Computed properties of Ni4SnSiO8 (F-43m)

This crystal was built from Ni2SiO4 (Fd-3m) by replacing 50% of the Si by Sn in an ordered pattern.

How was it computed?
Structure relaxed by r2SCAN in the program VASP. Also run on that structure: the hybrid HSE06 (VASP). Relaxed separately: PBEsol (VASP).

Computing times, on virtual CPUs of a shared AMD EPYC server
Method | k-points | One run
r2SCAN (VASP) | 6×6×6 | not given
PBEsol (VASP) | 6×6×6 | not given
rSCAN (VASP) | 6×6×6 | not given
TM (VASP) | 6×6×6 | not given
r2SCAN0 (VASP) | 3×3×3 | not given
HSE06 (VASP) | 3×3×3 | not given
PBEsol+DMFT (w2dynamics) | 10×10×10 | 12 min on 8 CPUs
One run is the wall time to compute the 14-atom cell from scratch, at fixed geometry with those k-points, plus any analysis of its bands, orbitals and charges, which differs between methods. DMFT's k-points and times are for primitive cells, which can have fewer atoms, and one run covers its bands and all the iterations of its loop.

Bulk Ni4SnSiO8 was computed with parallel spins. At its relaxed geometry under PBEsol, one antiparallel start ends within 15 meV per magnetic atom, so the true order is left open.

Where are the atoms?
data_Ni4SnSiO8
_symmetry_space_group_name_H-M 'F-43m'
_symmetry_Int_Tables_number 216
_cell_length_a 8.303
_cell_length_b 8.303
_cell_length_c 8.303
_cell_angle_alpha 90
_cell_angle_beta 90
_cell_angle_gamma 90
loop_
_atom_site_label
_atom_site_fract_x
_atom_site_fract_y
_atom_site_fract_z
O1 0.1356 0.1356 0.1356
O2 0.1336 0.1336 0.6336
Sn1 0 0 0
Si1 0.25 0.25 0.75
Ni1 0.1238 0.1238 0.3762

What does the calculation predict?
Band gap (eV): r2SCAN gives 1.89, HSE06 gives 3.39, PBEsol gives 0.41
Formation energy (eV/atom): r2SCAN gives −1.687, PBEsol gives −1.302
Spin moment per atom (μB): r2SCAN gives 0.57, HSE06 gives 0.57, PBEsol gives 0.57
Volume per atom (Å³): r2SCAN gives 10.22, PBEsol gives 10.11

In r2SCAN the valence edge is mainly O p and Ni d. r2SCAN0 typically makes a semiconductor's gap 0.7 eV too wide. The hybrid r2SCAN0 in the program VASP disagrees on the band gap, giving 4.61 eV. Dynamical mean-field theory (PBEsol+DMFT in w2dynamics; U = 8.9 eV and J = 0.93 eV on Ni d; a static U of 8 eV on O p) describes the paramagnet at 600 K. Such results depend on U and J, and a gap is typically 0.6 eV off. The paramagnet is an insulator, whose gap is set by a wide band with few states. It has a gap of about 3.4 eV and unscreened d moments of up to 1.9 μB.

What is known of its stability?
At 0 K, PBEsol finds no imaginary vibration at the zone centre. Its r2SCAN energy of mixing from Ni2SiO4 and Ni2SnO4 in the Fd-3m structure is +23 meV/atom.